Computed properties of CsBa2O6I (R3)

CsBa2O6I was modelled from CsSr2O6I (R3) by replacing Sr by Ba.

Structure relaxed by PBEsol in our DFT code. Also run on that structure: the hybrid HSE06 (our DFT code). Relaxed separately: the machine-learned potential SevenNet-0.

Computing times, on virtual CPUs of a shared Intel Xeon server
Method | k-points | One run
PBEsol (our DFT code) | 5×5×5 | 1.8 min on 1 CPU
r2SCAN (our DFT code) | 5×5×5 | 65 s on 1 CPU
TASK (VASP) | 5×5×5 | not given
HISS (our DFT code) | 3×3×3 | 2.5 min on 1 CPU
HSE06 (our DFT code) | 3×3×3 | 2 min on 1 CPU
HSE06+BSE (VASP) | 5×5×5 | not given
SevenNet-0 | n/a | under 1 s on 1 CPU
One run is the wall time to compute the 10-atom cell from scratch, at fixed geometry with those k-points, plus any analysis of its bands, orbitals and charges, which differs between methods. The time of a method with +BSE in its name includes its semilocal bands and screening, but not the run whose gap it borrows.

Spin-orbit coupling is left out of the properties listed below, though the crystal holds I. The formation energy's elemental references include the I2 molecule.

data_CsBa2O6I
_symmetry_space_group_name_H-M 'R3'
_symmetry_Int_Tables_number 146
_cell_length_a 6.173
_cell_length_b 6.173
_cell_length_c 18.118
_cell_angle_alpha 90
_cell_angle_beta 90
_cell_angle_gamma 120
loop_
_atom_site_label
_atom_site_fract_x
_atom_site_fract_y
_atom_site_fract_z
O1 0.0406 0.4807 0.1635
O2 0.2166 0.383 0.2851
Ba1 0 0 0.201
Ba2 0 0 0.7433
I1 0 0 0.5548
Cs1 0 0 0.9664

Band gap (eV): PBEsol gives 2.48, HSE06 gives 4.14
Formation energy (eV/atom): PBEsol gives −1.762, SevenNet-0 gives −1.709
Volume per atom (Å³): PBEsol gives 19.93, SevenNet-0 gives 21.21
Mean static permittivity: PBEsol gives 11.7
Bulk modulus (GPa): PBEsol gives 44, SevenNet-0 gives 46

In PBEsol the gap is direct; the valence edge is mainly O p. In GPAW, PBEsol gives a band gap of 2.10 eV and a volume per atom of 20.43 Å³. Local-orbital BLYP+D3(BJ) in the program SIESTA has no result, as its relaxation didn't settle in 14 steps. Excitons were added by the Bethe-Salpeter equation (HSE06+BSE, in VASP), on r2SCAN bands moved rigidly to the gap of HSE06. In tests, such excitons' binding energies lay 10 to 90% above those of published calculations. The ions are held still. In a polar crystal their screening weakens the real binding, at times severalfold if it is well under 1 eV. The equation's k-mesh and limited bands can put its refractive index 5% off, or 10% near the absorption edge. HSE06's gap is often 1 to 3 eV too narrow in a wide-gap crystal, and about 1 eV in a thin film, which puts the excitons too low by as much, and an index up to 15% too high. In HSE06+BSE, the lowest direct exciton's binding energy is 1.48 eV and the mean refractive index at 589 nm is 1.88. The binding energy counts from the smallest direct gap, and that exciton is dark or weak.

At 0 K, PBEsol finds no imaginary vibration at the zone centre, though r2SCAN in our DFT code finds a vibration that is very soft or unstable.